Crystal record: MnFePt2Ni7 (Cm)

This crystal was modelled from Co2Pt2Ni7 (C2/m) by replacing Co by Mn, then replacing 50% of the Mn by Fe in an ordered pattern.

Method
r2SCAN: meta-GGA DFT (VASP), gave the structure
PBEsol: plane-wave DFT (VASP), relaxed for itself
MACE-MPA-0: machine-learned potential, relaxed for itself
v2-sregTM: meta-GGA DFT (VASP), at the r2SCAN geometry

Computing times, on virtual CPUs of a shared Intel Xeon server
Method | k-points | One run
r2SCAN (VASP) | 9×9×3 | 15 min on 16 CPUs
PBEsol (VASP) | 9×9×3 | 3.9 min on 8 CPUs
v2-sregTM (VASP) | 9×9×3 | 8.7 min on 16 CPUs
MACE-MPA-0 | n/a | under 1 s on 1 CPU
One run is the wall time to compute the 11-atom cell from scratch, at fixed geometry with those k-points, plus any analysis of its bands, orbitals and charges, which differs between methods.

r2SCAN tends to overstate a metal's moments. The formation energy's elemental references include antiferromagnetic fcc Mn. v2-sregTM is a simplified and regularised form of Tao and Mo's meta-GGA. The density of states is a broadened average over interpolated bands, and can be 20% or more from the value at the Fermi level itself. The spins were started parallel, and another order may lie lower.

Structure
Monoclinic, Cm (No. 8), with a = 8.159 Å, b = 3.615 Å, c = 9.244 Å, β = 105.4°
Fe 2a (0.632, 0, 0.449)
Mn 2a (0.367, 0, 0.548)
Ni 2a (0.000, 0, 0.000), 2a (0.912, 0, 0.367), 2a (0.092, 0, 0.634), 2a (0.815, 0, 0.716), 2a (0.181, 0, 0.284), 2a (0.542, 0, 0.811), 2a (0.459, 0, 0.191)
Pt 2a (0.728, 0, 0.101), 2a (0.272, 0, 0.900)

Stability
At 0 K, MACE-MPA-0 finds no imaginary vibration in a supercell of 44 atoms.

Properties
Property | r2SCAN | PBEsol | MACE-MPA-0 | v2-sregTM
Formation energy (eV/atom) | −0.114 | −0.043 | −0.075 | n/a
Spin moment per atom (μB) | 1.15 | 0.99 | n/a | 1.09
Volume per atom (Å³) | 11.95 | 11.60 | 12.13 | n/a
Bulk modulus (GPa) | n/a | n/a | 198 | n/a
Density of states within 0.4 eV of E_F (states/eV per atom) | 0.84 | 1.29 | n/a | 1.02

It has no band gap in r2SCAN, and the states at the Fermi level are mainly Ni d.